Relaxed structures: Hf2CoNi

Superlattices of Hf2CoNi and Hf2CoPt were built with (010) interfaces. Each has n planes of Ni and then n of Pt, and n was varied. Indices refer to the conventional cell of the ordered crystal (P21/m). Each stands free: its atoms and lattice relaxed, so the two kinds of layer share one in-plane lattice. The two pure crystals are given unstrained, in the same structure.

Hf2CoNi (P21/m), relaxed in PBEsol (VASP):
{"group": "P2_1/m", "cell": {"a": 5.03, "b": 4.044, "c": 6.38, "beta": 108.47}, "sites": [["Co", "2e", 0.3286, 0.25, 0.7099], ["Hf", "2e", 0.2169, 0.75, 0.4318], ["Hf", "2e", 0.22, 0.75, 0.9279], ["Ni", "2e", 0.3319, 0.25, 0.2063]]}

Hf4Co2NiPt (Pm), 1 + 1 superlattice, relaxed in PBEsol (VASP):
{"group": "Pm", "cell": {"a": 5.147, "b": 4.087, "c": 6.475, "beta": 108.74}, "sites": [["Co", "1a", 0.6856, 0, 0.2991], ["Co", "1b", 0.329, 0.5, 0.7091], ["Hf", "1a", 0.2089, 0, 0.4376], ["Hf", "1a", 0.2167, 0, 0.9171], ["Hf", "1b", 0.774, 0.5, 0.0664], ["Hf", "1b", 0.7902, 0.5, 0.5742], ["Ni", "1a", 0.6682, 0, 0.7896], ["Pt", "1b", 0.3273, 0.5, 0.207]]}

Hf4Co2NiPt (P-1), 2 + 2 superlattice, relaxed in PBEsol (VASP):
{"group": "P-1", "cell": {"a": 5.122, "b": 6.467, "c": 8.178, "alpha": 90.07, "beta": 90.33, "gamma": 108.24}, "sites": [["Co", "2i", 0.3219, 0.7194, 0.8798], ["Co", "2i", 0.3258, 0.692, 0.3665], ["Hf", "2i", 0.1936, 0.4283, 0.6427], ["Hf", "2i", 0.2203, 0.9283, 0.1256], ["Hf", "2i", 0.2205, 0.4345, 0.1099], ["Hf", "2i", 0.2259, 0.927, 0.6245], ["Ni", "2i", 0.331, 0.1944, 0.8739], ["Pt", "2i", 0.3264, 0.2252, 0.3771]]}

Hf2CoPt (P21/m), relaxed in PBEsol (VASP):
{"group": "P2_1/m", "cell": {"a": 5.253, "b": 4.142, "c": 6.527, "beta": 109.24}, "sites": [["Co", "2e", 0.3162, 0.25, 0.7014], ["Hf", "2e", 0.2, 0.75, 0.4306], ["Hf", "2e", 0.2231, 0.75, 0.9227], ["Pt", "2e", 0.3275, 0.25, 0.2107]]}
